Relaxed structures: TaSbCl

In TaSbCl, every Ta atom was replaced by V or Nb. Each began in the structure of TaSbCl, and the atoms and the lattice relaxed within its symmetry.

NbSbCl (P3m1), relaxed in PBE+D3(BJ) (VASP):
{"group": "P3m1", "cell": {"a": 3.168, "c": 7.451}, "sites": [["Cl", "1c", "2/3", "1/3", 0.742], ["Nb", "1a", 0, 0, 0.9724], ["Sb", "1b", "1/3", "2/3", 0.2857]]}

VSbCl (P3m1), held on the lattice of TaSbCl, spin-polarized, relaxed in PBE+D3(BJ) (VASP):
{"group": "P3m1", "cell": {"a": 3.149, "c": 7.495}, "sites": [["Cl", "1c", "2/3", "1/3", 0.7701], ["Sb", "1b", "1/3", "2/3", 0.2573], ["V", "1a", 0, 0, 0.9725]]}
